Relaxed structures: Ag2PbS3

In Ag2PbS3, a fraction x of the Pb atoms was replaced by Si. Every composition used one cell of 12 atoms with 2 of these sites, and the atoms and the lattice relaxed.

Ag2PbS3 (Cmc21), relaxed in AM05 (VASP):
{"group": "Cmc2_1", "cell": {"a": 12.434, "b": 7.12, "c": 6.749}, "sites": [["Ag", "8b", 0.1709, 0.1642, 0.4958], ["Pb", "4a", 0, 0.3245, 0.9838], ["S", "4a", 0, 0.3193, 0.3756], ["S", "8b", 0.1704, 0.1639, 0.8681]]}

Ag2PbS3 (Cmc21), relaxed in MS1 (VASP):
{"group": "Cmc2_1", "cell": {"a": 12.553, "b": 7.207, "c": 6.828}, "sites": [["Ag", "8b", 0.1704, 0.1634, 0.4971], ["Pb", "4a", 0, 0.3233, 0.9829], ["S", "4a", 0, 0.3282, 0.3693], ["S", "8b", 0.1679, 0.167, 0.8704]]}

Ag2PbS3 (Cmc21), relaxed in HSE06 (our DFT code):
{"group": "Cmc2_1", "cell": {"a": 12.53, "b": 7.238, "c": 6.805}, "sites": [["Ag", "8b", 0.1667, 0.1616, 0.5016], ["Pb", "4a", 0, 0.3232, 0.0212], ["S", "4a", 0, 0.3384, 0.6389], ["S", "8b", 0.1661, 0.1717, 0.1248]]}

Ag2PbS3 (Cmc21), relaxed in LDA (SIESTA):
{"group": "Cmc2_1", "cell": {"a": 12.326, "b": 7.015, "c": 6.673}, "sites": [["Ag", "8b", 0.1711, 0.1666, 0.4963], ["Pb", "4a", 0, 0.3236, 0.9831], ["S", "4a", 0, 0.3124, 0.3795], ["S", "8b", 0.1726, 0.1603, 0.866]]}

Ag4PbSiS6 (Cm), relaxed in PBEsol (our DFT code):
{"group": "Cm", "cell": {"a": 6.891, "b": 11.898, "c": 6.598, "beta": 91.72}, "sites": [["Ag", "4b", 0.1601, 0.1662, 0.5016], ["Ag", "4b", 0.3383, 0.3426, 0.0082], ["Pb", "2a", 0.3405, 0, 0.9761], ["S", "2a", 0.1814, 0.5, 0.8079], ["S", "2a", 0.3638, 0, 0.3819], ["S", "4b", 0.1651, 0.1752, 0.8764], ["S", "4b", 0.308, 0.3503, 0.3801], ["Si", "2a", 0.1715, 0.5, 0.4757]]}

Ag4PbSiS6 (Cm), relaxed in AM05 (VASP):
{"group": "Cm", "cell": {"a": 6.928, "b": 11.974, "c": 6.611, "beta": 91.46}, "sites": [["Ag", "4b", 0.1599, 0.1673, 0.5022], ["Ag", "4b", 0.3361, 0.3407, 0.0058], ["Pb", "2a", 0.3416, 0, 0.9773], ["S", "2a", 0.1827, 0.5, 0.8077], ["S", "2a", 0.3664, 0, 0.384], ["S", "4b", 0.1638, 0.1743, 0.877], ["S", "4b", 0.3086, 0.3512, 0.3797], ["Si", "2a", 0.1725, 0.5, 0.4758]]}

Ag4PbSiS6 (Cm), relaxed in MS1 (VASP):
{"group": "Cm", "cell": {"a": 7.039, "b": 12.12, "c": 6.665, "beta": 91.47}, "sites": [["Ag", "4b", 0.1538, 0.1682, 0.5013], ["Ag", "4b", 0.3424, 0.3403, 0.0073], ["Pb", "2a", 0.3422, 0, 0.9748], ["S", "2a", 0.1768, 0.5, 0.8051], ["S", "2a", 0.3712, 0, 0.3785], ["S", "4b", 0.1703, 0.1721, 0.8794], ["S", "4b", 0.3039, 0.3538, 0.3817], ["Si", "2a", 0.169, 0.5, 0.4762]]}

Ag4PbSiS6 (Cm), relaxed in HSE06 (our DFT code):
{"group": "Cm", "cell": {"a": 7.09, "b": 12.164, "c": 6.599, "beta": 91.23}, "sites": [["Ag", "4b", 0.1521, 0.1687, 0.4972], ["Ag", "4b", 0.3469, 0.3453, 0.0062], ["Pb", "2a", 0.339, 0, 0.9734], ["S", "2a", 0.1661, 0.5, 0.8092], ["S", "2a", 0.3715, 0, 0.3725], ["S", "4b", 0.1783, 0.1711, 0.8832], ["S", "4b", 0.3014, 0.3548, 0.3855], ["Si", "2a", 0.1661, 0.5, 0.475]]}

Ag4PbSiS6 (Cm), relaxed in LDA (CP2K):
{"group": "Cm", "cell": {"a": 6.844, "b": 11.662, "c": 6.544, "beta": 91.91}, "sites": [["Ag", "4b", 0.1574, 0.1643, 0.5023], ["Ag", "4b", 0.3452, 0.3475, 0.0119], ["Pb", "2a", 0.339, 0, 0.9735], ["S", "2a", 0.1743, 0.5, 0.8073], ["S", "2a", 0.3614, 0, 0.3748], ["S", "4b", 0.1694, 0.1766, 0.8767], ["S", "4b", 0.3066, 0.3488, 0.3813], ["Si", "2a", 0.168, 0.5, 0.4741]]}

Ag2SiS3 (Cmc21), relaxed in AM05 (VASP):
{"group": "Cmc2_1", "cell": {"a": 11.479, "b": 6.885, "c": 6.299}, "sites": [["Ag", "8b", 0.1493, 0.1495, 0.4969], ["S", "4a", 0, 0.368, 0.6743], ["S", "8b", 0.1551, 0.1974, 0.1066], ["Si", "4a", 0, 0.341, 0.0315]]}

Ag2SiS3 (Cmc21), relaxed in MS1 (VASP):
{"group": "Cmc2_1", "cell": {"a": 11.589, "b": 7.046, "c": 6.315}, "sites": [["Ag", "8b", 0.1467, 0.1317, 0.4963], ["S", "4a", 0, 0.3698, 0.6754], ["S", "8b", 0.1534, 0.2094, 0.1071], ["Si", "4a", 0, 0.348, 0.0305]]}
